Relaxed structures: Ti2WGe2

In Ti2WGe2, every Ti atom was replaced by V, Nb, Mo or Ta. Each began in the structure of Ti2WGe2, and the atoms and the lattice relaxed within its symmetry.

Ti2WGe2 (P4/mbm), relaxed in PBEsol (our DFT code):
{"group": "P4/mbm", "cell": {"a": 6.614, "c": 3.471}, "sites": [["Ge", "4h", 0.1328, 0.3672, 0.5], ["Ti", "4g", 0.1705, 0.6705, 0], ["W", "2b", 0, 0, 0.5]]}

Ti2WGe2 (P4/mbm), relaxed in optB88-vdW (VASP):
{"group": "P4/mbm", "cell": {"a": 6.695, "c": 3.526}, "sites": [["Ge", "4h", 0.1341, 0.3659, 0.5], ["Ti", "4g", 0.1701, 0.6701, 0], ["W", "2b", 0, 0, 0.5]]}

Ti2WGe2 (P4/mbm), relaxed in SOGGA (VASP):
{"group": "P4/mbm", "cell": {"a": 6.605, "c": 3.456}, "sites": [["Ge", "4h", 0.1325, 0.3675, 0.5], ["Ti", "4g", 0.1705, 0.6705, 0], ["W", "2b", 0, 0, 0.5]]}

Ti2WGe2 (P4/mbm), relaxed in r2SCAN+SOC (our DFT code):
{"group": "P4/mbm", "cell": {"a": 6.636, "c": 3.515}, "sites": [["Ge", "4h", 0.1325, 0.3675, 0.5], ["Ti", "4g", 0.1708, 0.6708, 0], ["W", "2b", 0, 0, 0.5]]}

Ti2WGe2 (P4/mbm), relaxed in HSE06 (our DFT code):
{"group": "P4/mbm", "cell": {"a": 6.613, "c": 3.506}, "sites": [["Ge", "4h", 0.1325, 0.3675, 0.5], ["Ti", "4g", 0.1708, 0.6708, 0], ["W", "2b", 0, 0, 0.5]]}

Ti2WGe2 (P4/mbm), relaxed in HSEsol (our DFT code):
{"group": "P4/mbm", "cell": {"a": 6.571, "c": 3.47}, "sites": [["Ge", "4h", 0.1323, 0.3677, 0.5], ["Ti", "4g", 0.1708, 0.6708, 0], ["W", "2b", 0, 0, 0.5]]}

Ti2WGe2 (P4/mbm), relaxed in rev-vdW-DF2 (CP2K):
{"group": "P4/mbm", "cell": {"a": 6.681, "c": 3.509}, "sites": [["Ge", "4h", 0.1333, 0.3667, 0.5], ["Ti", "4g", 0.1706, 0.6706, 0], ["W", "2b", 0, 0, 0.5]]}

V2WGe2 (P4/mbm), relaxed in PBEsol (our DFT code):
{"group": "P4/mbm", "cell": {"a": 6.603, "c": 3.227}, "sites": [["Ge", "4h", 0.1363, 0.3637, 0.5], ["V", "4g", 0.1628, 0.6628, 0], ["W", "2b", 0, 0, 0.5]]}

V2WGe2 (P4/mbm), relaxed in SOGGA (VASP):
{"group": "P4/mbm", "cell": {"a": 6.597, "c": 3.21}, "sites": [["Ge", "4h", 0.136, 0.364, 0.5], ["V", "4g", 0.1629, 0.6629, 0], ["W", "2b", 0, 0, 0.5]]}

V2WGe2 (P4/mbm), relaxed in r2SCAN+SOC (our DFT code):
{"group": "P4/mbm", "cell": {"a": 6.598, "c": 3.285}, "sites": [["Ge", "4h", 0.1353, 0.3647, 0.5], ["V", "4g", 0.1646, 0.6646, 0], ["W", "2b", 0, 0, 0.5]]}

V2WGe2 (P4/mbm), relaxed in HSEsol (our DFT code):
{"group": "P4/mbm", "cell": {"a": 6.534, "c": 3.234}, "sites": [["Ge", "4h", 0.1348, 0.3652, 0.5], ["V", "4g", 0.1653, 0.6653, 0], ["W", "2b", 0, 0, 0.5]]}

Nb2WGe2 (P4/mbm), relaxed in SOGGA (VASP):
{"group": "P4/mbm", "cell": {"a": 6.678, "c": 3.534}, "sites": [["Ge", "4h", 0.1352, 0.3648, 0.5], ["Nb", "4g", 0.1663, 0.6663, 0], ["W", "2b", 0, 0, 0.5]]}

Nb2WGe2 (P4/mbm), relaxed in r2SCAN+SOC (our DFT code):
{"group": "P4/mbm", "cell": {"a": 6.714, "c": 3.588}, "sites": [["Ge", "4h", 0.1356, 0.3644, 0.5], ["Nb", "4g", 0.166, 0.666, 0], ["W", "2b", 0, 0, 0.5]]}

Nb2WGe2 (P4/mbm), relaxed in HSEsol (our DFT code):
{"group": "P4/mbm", "cell": {"a": 6.65, "c": 3.548}, "sites": [["Ge", "4h", 0.1354, 0.3646, 0.5], ["Nb", "4g", 0.1659, 0.6659, 0], ["W", "2b", 0, 0, 0.5]]}

Mo2WGe2 (P4/mbm), unstable to distortion according to a learned potential, relaxed in PBEsol (our DFT code):
{"group": "P4/mbm", "cell": {"a": 6.83, "c": 3.213}, "sites": [["Ge", "4h", 0.1429, 0.3571, 0.5], ["Mo", "4g", 0.1543, 0.6543, 0], ["W", "2b", 0, 0, 0.5]]}

Mo2WGe2 (P4/mbm), unstable to distortion according to a learned potential, relaxed in SOGGA (VASP):
{"group": "P4/mbm", "cell": {"a": 6.815, "c": 3.204}, "sites": [["Ge", "4h", 0.1422, 0.3578, 0.5], ["Mo", "4g", 0.1549, 0.6549, 0], ["W", "2b", 0, 0, 0.5]]}

Mo2WGe2 (P4/mbm), unstable to distortion according to a learned potential, relaxed in r2SCAN+SOC (our DFT code):
{"group": "P4/mbm", "cell": {"a": 6.833, "c": 3.254}, "sites": [["Ge", "4h", 0.1418, 0.3582, 0.5], ["Mo", "4g", 0.1554, 0.6554, 0], ["W", "2b", 0, 0, 0.5]]}

Mo2WGe2 (P4/mbm), unstable to distortion according to a learned potential, relaxed in HSEsol (our DFT code):
{"group": "P4/mbm", "cell": {"a": 6.756, "c": 3.223}, "sites": [["Ge", "4h", 0.1407, 0.3593, 0.5], ["Mo", "4g", 0.1567, 0.6567, 0], ["W", "2b", 0, 0, 0.5]]}

Ta2WGe2 (P4/mbm), relaxed in PBEsol (our DFT code):
{"group": "P4/mbm", "cell": {"a": 6.668, "c": 3.565}, "sites": [["Ge", "4h", 0.1369, 0.3631, 0.5], ["Ta", "4g", 0.1636, 0.6636, 0], ["W", "2b", 0, 0, 0.5]]}

Ta2WGe2 (P4/mbm), relaxed in optB88-vdW (VASP):
{"group": "P4/mbm", "cell": {"a": 6.757, "c": 3.617}, "sites": [["Ge", "4h", 0.139, 0.361, 0.5], ["Ta", "4g", 0.1619, 0.6619, 0], ["W", "2b", 0, 0, 0.5]]}

Ta2WGe2 (P4/mbm), relaxed in SOGGA (VASP):
{"group": "P4/mbm", "cell": {"a": 6.656, "c": 3.555}, "sites": [["Ge", "4h", 0.1364, 0.3636, 0.5], ["Ta", "4g", 0.164, 0.664, 0], ["W", "2b", 0, 0, 0.5]]}

Ta2WGe2 (P4/mbm), relaxed in r2SCAN+SOC (our DFT code):
{"group": "P4/mbm", "cell": {"a": 6.685, "c": 3.589}, "sites": [["Ge", "4h", 0.1369, 0.3631, 0.5], ["Ta", "4g", 0.1635, 0.6635, 0], ["W", "2b", 0, 0, 0.5]]}

Ta2WGe2 (P4/mbm), relaxed in HSE06 (our DFT code):
{"group": "P4/mbm", "cell": {"a": 6.665, "c": 3.6}, "sites": [["Ge", "4h", 0.1368, 0.3632, 0.5], ["Ta", "4g", 0.1636, 0.6636, 0], ["W", "2b", 0, 0, 0.5]]}

Ta2WGe2 (P4/mbm), relaxed in HSEsol (our DFT code):
{"group": "P4/mbm", "cell": {"a": 6.625, "c": 3.571}, "sites": [["Ge", "4h", 0.1365, 0.3635, 0.5], ["Ta", "4g", 0.164, 0.664, 0], ["W", "2b", 0, 0, 0.5]]}

Ta2WGe2 (P4/mbm), relaxed in rev-vdW-DF2 (CP2K):
{"group": "P4/mbm", "cell": {"a": 6.73, "c": 3.595}, "sites": [["Ge", "4h", 0.1378, 0.3622, 0.5], ["Ta", "4g", 0.163, 0.663, 0], ["W", "2b", 0, 0, 0.5]]}

Mo2WGe2 (P4/mbm), held on the lattice of Ti2WGe2, relaxed in r2SCAN (our DFT code):
{"group": "P4/mbm", "cell": {"a": 6.636, "c": 3.515}, "sites": [["Ge", "4h", 0.1392, 0.3608, 0.5], ["Mo", "4g", 0.1594, 0.6594, 0], ["W", "2b", 0, 0, 0.5]]}

Mo2WGe2 (P4/mbm), held on the lattice of Ti2WGe2, relaxed in PBEsol (our DFT code):
{"group": "P4/mbm", "cell": {"a": 6.614, "c": 3.471}, "sites": [["Ge", "4h", 0.1395, 0.3605, 0.5], ["Mo", "4g", 0.1587, 0.6587, 0], ["W", "2b", 0, 0, 0.5]]}

Mo2WGe2 (P4/mbm), held on the lattice of Ti2WGe2, relaxed in SOGGA (VASP):
{"group": "P4/mbm", "cell": {"a": 6.605, "c": 3.456}, "sites": [["Ge", "4h", 0.139, 0.361, 0.5], ["Mo", "4g", 0.1591, 0.6591, 0], ["W", "2b", 0, 0, 0.5]]}

Mo2WGe2 (P4/mbm), held on the lattice of Ti2WGe2, relaxed in r2SCAN+SOC (our DFT code):
{"group": "P4/mbm", "cell": {"a": 6.636, "c": 3.515}, "sites": [["Ge", "4h", 0.1392, 0.3608, 0.5], ["Mo", "4g", 0.1594, 0.6594, 0], ["W", "2b", 0, 0, 0.5]]}

Mo2WGe2 (P4/mbm), held on the lattice of Ti2WGe2, relaxed in HSEsol (our DFT code):
{"group": "P4/mbm", "cell": {"a": 6.571, "c": 3.47}, "sites": [["Ge", "4h", 0.1387, 0.3613, 0.5], ["Mo", "4g", 0.1603, 0.6603, 0], ["W", "2b", 0, 0, 0.5]]}
